Trigonal KMg2BO3Br2 from first principles

This crystal was derived from KZn2BO3Br2 (R32) by replacing Zn by Mg.

The geometry is from r2SCAN (our DFT code, 500 eV cutoff) under symmetry constraints. Values from the hybrid HSE06 (VASP), PBEsol (our DFT code) and the machine-learned potential SevenNet-0 follow a separate relaxation.

Computing times, on virtual CPUs of a shared AMD EPYC server
Method | k-points | One run
r2SCAN (our DFT code) | 6×6×6 | 53 s on 1 CPU
PBEsol (our DFT code) | 6×6×6 | 43 s on 1 CPU
MS1 (VASP) | 6×6×6 | not given
r2SCAN+D3(BJ) (our DFT code) | 6×6×6 | 2.1 min on 1 CPU
DSH (VASP) | 4×4×4 | not given
HSE06 (VASP) | 3×3×3 | not given
SevenNet-0 | n/a | under 1 s on 1 CPU
One run is the wall time to compute the 9-atom cell from scratch, at fixed geometry with those k-points, plus any analysis of its bands, orbitals and charges, which differs between methods. One run of DSH (VASP) leaves out the run for its permittivity. Semilocal runs correct the energies, forces and stresses of HSE06 (VASP) for a coarse k-mesh, and a single run's time leaves them out.

The formation energy's elemental references include the Br2 molecule. The HSE06 k-mesh is coarse, which can put its gap about 0.05 eV off.

The crystal is trigonal (R32). Its primitive cell in extended XYZ format, in Å:
9
Lattice="2.4783 4.2926 0 -2.4783 4.2926 0 0 -2.8617 9.7839" pbc="T T T"
B 0 2.862 4.892
O -1.376 2.862 4.892
O 0.688 1.67 4.892
O 0.688 4.054 4.892
K 0 0 0
Mg 0 0 5.625
Mg 0 5.723 4.159
Br 0 0 8.132
Br 0 5.723 1.652

K has 6 Br at 3.30 Å; Mg has 1 Br at 2.51 and 3 O at 1.95 Å; B has 3 O at 1.38 Å.

Property | r2SCAN | HSE06 | PBEsol | SevenNet-0
Band gap (eV) | 5.08 | 5.73 | 4.39 | n/a
Formation energy (eV/atom) | −2.511 | −2.431 | −2.319 | −2.333
Volume per atom (Å³) | 23.13 | 23.37 | 22.98 | 23.89
Mean static permittivity | 4.2 | n/a | 4.5 | n/a
Bulk modulus (GPa) | n/a | n/a | 30 | 23
Harmonic-mean electron mass (m_e) | 0.453 | 0.447 | 0.444 | n/a
Harmonic-mean hole mass (m_e) | 2.27 | 2.29 | 2.17 | n/a

In r2SCAN the gap is nearly direct; the valence edge is mainly Br p. The hybrid DSH in the program VASP disagrees on the band gap, giving 8.12 eV.

At 0 K, r2SCAN finds no imaginary vibration at the zone centre.